Relaxed structures: CaLa2Pd2

Films of CaLa2Pd2 were cut with (100) or (101) faces. Each has the bulk's composition, and bare surfaces. Indices refer to the conventional cell of the ordered crystal (P4/mbm). The in-plane lattice was held at the bulk's, and all atoms relaxed.

CaLa2Pd2 (P4/mbm), relaxed in PBEsol:
{"group": "P4/mbm", "cell": {"a": 7.958, "c": 4.086}, "sites": [["Ca", "2a", 0, 0, 0], ["La", "4h", 0.1628, 0.6628, 0.5], ["Pd", "4g", 0.131, 0.369, 0]]}

The (100) surface of CaLa2Pd2 (P4/mbm), 11.9 Å film, relaxed in r2SCAN:
15
Lattice="8.0716 0 0 0 4.1587 0 0 0 23.5487" pbc="T T F"
La 4.744 2.079 6.542
Pd 2.854 0 7.091
Ca 8.038 0 7.206
Pd 5.164 0 8.688
La 2.516 2.079 9.279
La 6.807 2.079 10.246
Pd 1.021 0 10.797
Ca 4.036 0 11.774
Pd 7.051 0 12.751
La 1.265 2.079 13.303
La 5.555 2.079 14.27
Pd 2.908 0 14.861
Ca 0.034 0 16.343
Pd 5.218 0 16.457
La 3.327 2.079 17.007

The (100) surface of CaLa2Pd2 (P4/mbm), 11.9 Å film, relaxed in PBEsol:
15
Lattice="7.9579 0 0 0 4.0864 0 0 0 23.5487" pbc="T T F"
La 4.722 2.043 6.611
Pd 2.819 0 7.111
Ca 7.92 0 7.364
Pd 5.084 0 8.749
La 2.511 2.043 9.29
La 6.704 2.043 10.315
Pd 1.001 0 10.786
Ca 3.979 0 11.774
Pd 6.956 0 12.762
La 1.254 2.043 13.234
La 5.446 2.043 14.259
Pd 2.874 0 14.8
Ca 0.038 0 16.185
Pd 5.139 0 16.438
La 3.236 2.043 16.937

The (101) surface of CaLa2Pd2 (P4/mbm), 12.7 Å film, relaxed in r2SCAN:
35
Lattice="8.0716 0 0 0 9.08 0 0 0 25.0884" pbc="T T F"
La 5.104 7.214 6.71
Ca 3.609 3.875 6.788
Pd 0.73 3.033 7.003
Pd 6.519 4.691 7.429
La 2.406 0.524 7.82
La 6.676 1.569 8.332
Pd 2.997 6.353 8.364
Ca 0.115 6.98 8.417
Pd 5.062 8.274 9.295
La 1.255 3.832 9.608
La 5.347 5.12 10.011
Pd 1.022 0.77 10.28
Ca 3.979 1.766 10.785
Pd 6.939 2.611 11.224
La 2.659 7.411 11.267
La 6.82 8.592 11.762
Pd 2.963 4.367 12.151
Ca 0 5.291 12.544
Pd 5.109 6.215 12.937
La 1.252 1.989 13.326
La 5.412 3.17 13.821
Pd 1.132 7.971 13.864
Ca 4.093 8.816 14.303
Pd 7.049 0.732 14.808
La 2.724 5.462 15.078
La 6.817 6.75 15.48
Pd 3.009 2.308 15.794
Ca 7.957 3.602 16.671
Pd 5.075 4.229 16.724
La 1.395 9.013 16.756
La 5.665 0.978 17.269
Pd 1.552 5.891 17.66
Pd 7.342 7.549 18.086
Ca 4.463 6.706 18.3
La 2.968 3.368 18.378

The (101) surface of CaLa2Pd2 (P4/mbm), 12.7 Å film, relaxed in PBEsol:
35
Lattice="7.9579 0 0 0 8.9457 0 0 0 25.0884" pbc="T T F"
La 5.091 7.043 6.8
Ca 3.655 3.756 6.851
Pd 0.795 2.897 7.032
Pd 6.543 4.587 7.545
La 2.424 0.473 7.868
La 6.611 1.533 8.395
Pd 2.972 6.218 8.421
Ca 0.092 6.942 8.612
Pd 5.018 8.114 9.353
La 1.267 3.784 9.593
La 5.273 5.012 10.063
Pd 1.007 0.741 10.295
Ca 3.938 1.723 10.795
Pd 6.875 2.57 11.235
La 2.649 7.292 11.294
La 6.701 8.482 11.838
Pd 2.928 4.299 12.129
Ca 0 5.213 12.544
Pd 5.03 6.126 12.96
La 1.256 1.943 13.25
La 5.309 3.133 13.795
Pd 1.083 7.855 13.853
Ca 4.019 8.703 14.294
Pd 6.951 0.739 14.794
La 2.684 5.413 15.026
La 6.69 6.641 15.495
Pd 2.94 2.311 15.736
Ca 7.866 3.483 16.476
Pd 4.986 4.208 16.668
La 1.347 8.893 16.693
La 5.534 1.007 17.22
Pd 1.415 5.838 17.543
Pd 7.163 7.529 18.057
Ca 4.303 6.669 18.237
La 2.866 3.383 18.288
